Computed properties of Y4Sb3Bi (P2/c)

Y4Sb3Bi was built from La4Sb3Bi (I4/mmm) by replacing La by Y, then rearranging the Sb and Bi atoms into a pattern of space group P2/c.

Method
The geometry is from r2SCAN (VASP, 450 eV cutoff) under symmetry constraints. Values from PBEsol (VASP) and the machine-learned potential PET-OMat-S follow a separate relaxation.

Computing times, on virtual CPUs of a shared Intel Xeon server
Method | k-points | One run
r2SCAN (VASP) | 4×4×4 | 3.1 min on 16 CPUs
PBEsol (VASP) | 4×4×4 | 2.7 min on 8 CPUs
rMS-RPBEl (VASP) | 4×4×4 | 8.6 min on 8 CPUs
HSE06 (VASP) | 4×4×4 | 37 min on 16 CPUs
PET-OMat-S | n/a | under 1 s on 1 CPU
One run is the wall time to compute the 16-atom cell from scratch, at fixed geometry with those k-points, plus any analysis of its bands, orbitals and charges, which differs between methods. HSE06 (VASP) takes its exact exchange from every second k-point along each axis.

The density of states is a broadened average over interpolated bands, and can be 20% or more from the value at the Fermi level itself. The k-mesh alone can make changes of about 3% in the density of states, so its trend here is hardly resolved.

Structure
The crystal is monoclinic (P2/c). Its primitive cell in POSCAR format:
Y4Sb3Bi
1.0
-3.1207 3.1207 -6.2364
3.1212 -3.1212 -6.237
-6.2376 -6.2376 0
Sb Bi Y
6 2 8
Direct
0.5 0.5 0.9998
0 0 0.5002
0 0.5 0.7502
0.5 0 0.2498
0.5 0 0.7502
0 0 0.9998
0 0.5 0.2499
0.5 0.5 0.5001
0.248 0.7511 0.752
0.7496 0.2464 0.248
0.752 0.2489 0.752
0.2504 0.7536 0.248
0.748 0.7511 0.998
0.2496 0.2464 0.502
0.252 0.2489 0.998
0.7504 0.7536 0.502

Properties
Formation energy (eV/atom): r2SCAN gives −1.345, PBEsol gives −1.137, PET-OMat-S gives −1.093
Volume per atom (Å³): r2SCAN gives 30.35, PBEsol gives 29.08, PET-OMat-S gives 30.36
Bulk modulus (GPa): PET-OMat-S gives 56
Density of states within 0.4 eV of E_F (states/eV per atom): r2SCAN gives 0.11, PBEsol gives 0.16

It has no band gap in r2SCAN, and the states at the Fermi level are mainly Y d and Sb p. It has none in HSE06 either.

Stability
At 0 K, PET-OMat-S finds no imaginary vibration at the zone centre.